Relaxed structures: NbO2

In NbO2, every Nb atom was replaced by V or Ge. Each began in the structure of NbO2, and the atoms and the lattice relaxed within its symmetry.

GeO2 (P42/mnm), relaxed in PBE (SIESTA):
{"group": "P4_2/mnm", "cell": {"a": 4.512, "c": 2.95}, "sites": [["Ge", "2a", 0, 0, 0], ["O", "4f", 0.1929, 0.8071, 0.5]]}
